Relaxed structures: Sc5GaTe4

Hydrostatic pressure was applied to Sc5GaTe4. The atoms and the lattice relaxed at each pressure.

Sc5GaTe4 (I4/m), relaxed in PBEsol (VASP):
{"group": "I4/m", "cell": {"a": 9.109, "c": 5.734}, "sites": [["Ga", "2b", 0, 0, 0.5], ["Sc", "2a", 0, 0, 0], ["Sc", "8h", 0.0969, 0.7241, 0.5], ["Te", "8h", 0.0918, 0.6946, 0]]}

Sc5GaTe4 (I4/m), at 0.5 GPa, relaxed in r2SCAN (VASP):
{"group": "I4/m", "cell": {"a": 9.231, "c": 5.796}, "sites": [["Ga", "2b", 0, 0, 0.5], ["Sc", "2a", 0, 0, 0], ["Sc", "8h", 0.0944, 0.7268, 0.5], ["Te", "8h", 0.093, 0.6956, 0]]}

Sc5GaTe4 (I4/m), at 0.5 GPa, relaxed in PBEsol (VASP):
{"group": "I4/m", "cell": {"a": 9.086, "c": 5.722}, "sites": [["Ga", "2b", 0, 0, 0.5], ["Sc", "2a", 0, 0, 0], ["Sc", "8h", 0.0971, 0.7239, 0.5], ["Te", "8h", 0.0917, 0.6946, 0]]}

Sc5GaTe4 (I4/m), at 1 GPa, relaxed in r2SCAN (VASP):
{"group": "I4/m", "cell": {"a": 9.207, "c": 5.784}, "sites": [["Ga", "2b", 0, 0, 0.5], ["Sc", "2a", 0, 0, 0], ["Sc", "8h", 0.0947, 0.7265, 0.5], ["Te", "8h", 0.0929, 0.6955, 0]]}

Sc5GaTe4 (I4/m), at 1 GPa, relaxed in PBEsol (VASP):
{"group": "I4/m", "cell": {"a": 9.064, "c": 5.709}, "sites": [["Ga", "2b", 0, 0, 0.5], ["Sc", "2a", 0, 0, 0], ["Sc", "8h", 0.0973, 0.7237, 0.5], ["Te", "8h", 0.0917, 0.6945, 0]]}

Sc5GaTe4 (I4/m), at 2 GPa, relaxed in r2SCAN (VASP):
{"group": "I4/m", "cell": {"a": 9.161, "c": 5.76}, "sites": [["Ga", "2b", 0, 0, 0.5], ["Sc", "2a", 0, 0, 0], ["Sc", "8h", 0.0951, 0.726, 0.5], ["Te", "8h", 0.0926, 0.6953, 0]]}

Sc5GaTe4 (I4/m), at 2 GPa, relaxed in PBEsol (VASP):
{"group": "I4/m", "cell": {"a": 9.023, "c": 5.686}, "sites": [["Ga", "2b", 0, 0, 0.5], ["Sc", "2a", 0, 0, 0], ["Sc", "8h", 0.0976, 0.7234, 0.5], ["Te", "8h", 0.0915, 0.6944, 0]]}
